Relaxed structures: Cd3ZnSn2O8

One point defect at a time was put into Cd3ZnSn2O8: Zn-on-Cd antisite (6-fold site); Zn-on-Cd antisite (4-fold site); Cd-on-Sn antisite. The perfect cell has 28 atoms. Its lattice was held, and the atoms relaxed.

Cd3ZnSn2O8 (Imm2), relaxed in r2SCAN+D3(BJ)-ATM:
{"group": "Imm2", "cell": {"a": 6.284, "b": 6.418, "c": 9.248}, "sites": [["Cd", "2b", 0, 0.5, 0.1398], ["Cd", "4c", 0.2473, 0.5, 0.7501], ["O", "4c", 0.2183, 0, 0.4995], ["O", "4c", 0.2273, 0.5, 0.495], ["O", "4d", 0, 0.2386, 0.2835], ["O", "4d", 0, 0.2452, 0.7234], ["Sn", "4d", 0, 0.2495, 0.5009], ["Zn", "2a", 0, 0, 0.8553]]}

A neutral Zn-on-Cd antisite (6-fold site) in Cd3ZnSn2O8 (Imm2), 28-atom cell, relaxed in r2SCAN:
28
Lattice="-6.3137 0 0 0 -6.4285 0 0 0 9.2678" pbc="T T T"
Sn -3.107 -4.83 0.042
O -1.753 -3.214 0.01
Sn -3.107 -1.599 0.042
O -1.677 0 0.033
O -4.484 -3.214 0.067
Cd -6.3 -3.214 1.34
O -3.052 -4.881 2.112
O -3.052 -1.548 2.112
Cd -4.732 0 2.307
Zn -1.587 0 2.353
O -0.124 -4.979 2.581
O -0.124 -1.449 2.581
Zn -3.071 -3.214 3.236
O -4.946 -3.214 4.529
O -1.438 0 4.55
Sn -0.043 -4.833 4.605
O -1.458 -3.214 4.572
Sn -0.043 -1.596 4.605
O -4.975 0 4.612
Cd -3.183 0 5.92
O -0.01 -4.854 6.68
O -0.01 -1.575 6.68
Cd -4.756 -3.214 6.963
Cd -1.567 -3.214 6.954
O -3.157 -4.752 7.284
O -3.157 -1.677 7.284
Zn -6.299 0 7.929
O -4.553 0 9.235

A neutral Zn-on-Cd antisite (6-fold site) in Cd3ZnSn2O8 (Imm2), 28-atom cell, relaxed in PBEsol:
28
Lattice="-6.2953 0 0 0 -6.4399 0 0 0 9.2358" pbc="T T T"
Sn -3.1 -4.838 0.042
O -1.739 -3.22 0.011
Sn -3.1 -1.602 0.042
O -1.664 0 0.035
O -4.483 -3.22 0.065
Cd -6.282 -3.22 1.345
O -3.047 -4.893 2.117
O -3.047 -1.547 2.117
Cd -4.719 0 2.296
Zn -1.588 0 2.345
O -0.123 -4.993 2.557
O -0.123 -1.447 2.557
Zn -3.084 -3.22 3.232
O -4.913 -3.22 4.504
O -1.443 0 4.532
Sn -0.04 -4.841 4.589
O -1.459 -3.22 4.555
Sn -0.04 -1.599 4.589
O -4.947 0 4.597
Cd -3.171 0 5.908
O -0.006 -4.859 6.669
O -0.006 -1.581 6.669
Cd -4.742 -3.22 6.939
Cd -1.557 -3.22 6.93
O -3.146 -4.754 7.244
O -3.146 -1.686 7.244
Zn -6.278 0 7.906
O -4.553 0 9.195

A neutral Zn-on-Cd antisite (6-fold site) in Cd3ZnSn2O8 (Imm2), 28-atom cell, relaxed in r2SCAN+D3(BJ)-ATM:
28
Lattice="-6.2845 0 0 0 -6.4176 0 0 0 9.2482" pbc="T T T"
Sn -3.091 -4.821 0.042
O -1.74 -3.209 0.008
Sn -3.091 -1.596 0.042
O -1.661 0 0.035
O -4.465 -3.209 0.063
Cd -6.268 -3.209 1.338
O -3.04 -4.87 2.108
O -3.04 -1.548 2.108
Cd -4.712 0 2.299
Zn -1.583 0 2.349
O -0.125 -4.969 2.574
O -0.125 -1.448 2.574
Zn -3.068 -3.209 3.238
O -4.915 -3.209 4.517
O -1.437 0 4.536
Sn -0.043 -4.825 4.595
O -1.456 -3.209 4.564
Sn -0.043 -1.593 4.595
O -4.949 0 4.599
Cd -3.171 0 5.907
O -0.007 -4.85 6.666
O -0.007 -1.568 6.666
Cd -4.733 -3.209 6.947
Cd -1.556 -3.209 6.939
O -3.14 -4.746 7.268
O -3.14 -1.672 7.268
Zn -6.27 0 7.921
O -4.536 0 9.213

A neutral Zn-on-Cd antisite (4-fold site) in Cd3ZnSn2O8 (Imm2), 28-atom cell, relaxed in r2SCAN:
28
Lattice="-6.3137 0 0 0 -6.4285 0 0 0 9.2678" pbc="T T T"
Sn -3.157 -4.805 0.046
Sn -3.157 -1.624 0.046
O -4.6 -3.214 0.103
O -1.714 -3.214 0.103
Zn 0 -3.214 1.347
O -3.157 -4.82 2.097
O -3.157 -1.609 2.097
Cd -4.76 0 2.277
Cd -1.553 0 2.277
O 0 -4.792 2.542
O 0 -1.637 2.542
Zn -3.157 -3.214 3.269
Sn 0 -4.809 4.596
O -4.881 -3.214 4.591
O -1.432 -3.214 4.591
Sn 0 -1.62 4.596
O -4.947 0 4.582
O -1.367 0 4.582
Cd -3.157 0 5.94
O 0 -4.857 6.672
O 0 -1.572 6.672
Cd -4.774 -3.214 6.993
Cd -1.539 -3.214 6.993
O -3.157 -4.728 7.293
O -3.157 -1.701 7.293
Zn 0 0 7.911
O -4.58 0 9.217
O -1.734 0 9.217

A neutral Zn-on-Cd antisite (4-fold site) in Cd3ZnSn2O8 (Imm2), 28-atom cell, relaxed in PBEsol:
28
Lattice="-6.2953 0 0 0 -6.4399 0 0 0 9.2358" pbc="T T T"
Sn -3.148 -4.813 0.045
Sn -3.148 -1.627 0.045
O -4.597 -3.22 0.103
O -1.699 -3.22 0.103
Zn 0 -3.22 1.342
O -3.148 -4.832 2.103
O -3.148 -1.608 2.103
Cd -4.746 0 2.269
Cd -1.55 0 2.269
O 0 -4.805 2.52
O 0 -1.635 2.52
Zn -3.148 -3.22 3.263
Sn 0 -4.817 4.58
O -4.856 -3.22 4.572
O -1.439 -3.22 4.572
Sn 0 -1.623 4.58
O -4.922 0 4.569
O -1.373 0 4.569
Cd -3.148 0 5.928
O 0 -4.861 6.662
O 0 -1.579 6.662
Cd -4.762 -3.22 6.968
Cd -1.533 -3.22 6.968
O -3.148 -4.731 7.252
O -3.148 -1.709 7.252
Zn 0 0 7.886
O -4.577 0 9.18
O -1.718 0 9.18

A neutral Zn-on-Cd antisite (4-fold site) in Cd3ZnSn2O8 (Imm2), 28-atom cell, relaxed in r2SCAN+D3(BJ)-ATM:
28
Lattice="-6.2845 0 0 0 -6.4176 0 0 0 9.2482" pbc="T T T"
Sn -3.142 -4.796 0.046
Sn -3.142 -1.621 0.046
O -4.583 -3.209 0.101
O -1.701 -3.209 0.101
Zn 0 -3.209 1.339
O -3.142 -4.808 2.094
O -3.142 -1.609 2.094
Cd -4.739 0 2.271
Cd -1.546 0 2.271
O 0 -4.78 2.535
O 0 -1.637 2.535
Zn -3.142 -3.209 3.271
Sn 0 -4.8 4.586
O -4.853 -3.209 4.582
O -1.431 -3.209 4.582
Sn 0 -1.617 4.586
O -4.92 0 4.57
O -1.364 0 4.57
Cd -3.142 0 5.928
O 0 -4.853 6.658
O 0 -1.565 6.658
Cd -4.754 -3.209 6.978
Cd -1.531 -3.209 6.978
O -3.142 -4.722 7.277
O -3.142 -1.696 7.277
Zn 0 0 7.902
O -4.564 0 9.196
O -1.72 0 9.196

A neutral Cd-on-Sn antisite in Cd3ZnSn2O8 (Imm2), 28-atom cell, spin-polarized, relaxed in r2SCAN:
28
Lattice="-6.3137 0 0 0 -6.4285 0 0 0 9.2678" pbc="T T T"
Sn -3.157 -4.823 0.009
Sn -3.157 -1.615 0.004
Cd 0 -3.188 1.247
O -3.157 -4.773 2.087
O -3.157 -1.595 2.066
Cd -4.706 -6.408 2.351
Cd -1.608 -6.408 2.351
O 0 -4.929 2.471
O 0 -1.497 2.561
Zn -3.157 -3.136 3.37
O -4.804 -3.074 4.574
O -1.509 -3.074 4.574
Sn 0 -1.608 4.631
O -4.886 -0.118 4.612
O -1.428 -0.118 4.612
Cd 0 -4.812 4.664
Cd -3.157 -0.045 5.901
O 0 -1.614 6.75
O 0 -4.84 6.908
Cd -4.748 -3.241 6.913
Cd -1.565 -3.241 6.913
O -3.157 -4.766 7.244
O -3.157 -1.724 7.255
Zn 0 -0.034 7.974
O -4.569 -0.013 9.233
O -1.745 -0.013 9.233
O -4.516 -3.217 9.255
O -1.798 -3.217 9.255

A neutral Cd-on-Sn antisite in Cd3ZnSn2O8 (Imm2), 28-atom cell, spin-polarized, relaxed in PBEsol:
28
Lattice="-6.2953 0 0 0 -6.4399 0 0 0 9.2358" pbc="T T T"
Sn -3.148 -4.831 0.009
Sn -3.148 -1.616 0.003
Cd 0 -3.205 1.259
O -3.148 -4.78 2.095
O -3.148 -1.591 2.072
Cd -4.691 -6.417 2.343
Cd -1.604 -6.417 2.343
O 0 -4.951 2.452
O 0 -1.497 2.538
Zn -3.148 -3.139 3.366
Cd 0 -4.821 4.643
O -4.787 -3.085 4.561
O -1.509 -3.085 4.561
Sn 0 -1.612 4.615
O -4.866 -0.114 4.596
O -1.43 -0.114 4.596
Cd -3.148 -0.047 5.881
O 0 -1.618 6.741
O 0 -4.84 6.886
Cd -4.738 -3.25 6.889
Cd -1.558 -3.25 6.889
O -3.148 -4.772 7.203
O -3.148 -1.736 7.213
Zn 0 -0.024 7.943
O -4.514 -3.222 9.223
O -1.782 -3.222 9.223
O -4.564 -0.012 9.197
O -1.731 -0.012 9.197

A neutral Cd-on-Sn antisite in Cd3ZnSn2O8 (Imm2), 28-atom cell, spin-polarized, relaxed in r2SCAN+D3(BJ)-ATM:
28
Lattice="-6.2845 0 0 0 -6.4176 0 0 0 9.2482" pbc="T T T"
Sn -3.142 -4.815 0.008
Sn -3.142 -1.613 0.003
Cd 0 -3.182 1.247
O -3.142 -4.76 2.084
O -3.142 -1.597 2.062
Cd -4.681 -6.397 2.346
Cd -1.603 -6.397 2.346
O 0 -4.921 2.463
O 0 -1.494 2.555
Zn -3.142 -3.132 3.366
O -4.779 -3.069 4.565
O -1.505 -3.069 4.565
Sn 0 -1.605 4.622
O -4.86 -0.117 4.6
O -1.424 -0.117 4.6
Cd 0 -4.804 4.653
Cd -3.142 -0.043 5.891
O 0 -1.607 6.738
O 0 -4.837 6.894
Cd -4.728 -3.237 6.897
Cd -1.556 -3.237 6.897
O -3.142 -4.759 7.228
O -3.142 -1.72 7.238
Zn 0 -0.034 7.966
O -4.499 -3.212 9.232
O -1.786 -3.212 9.232
O -4.552 -0.013 9.214
O -1.732 -0.013 9.214
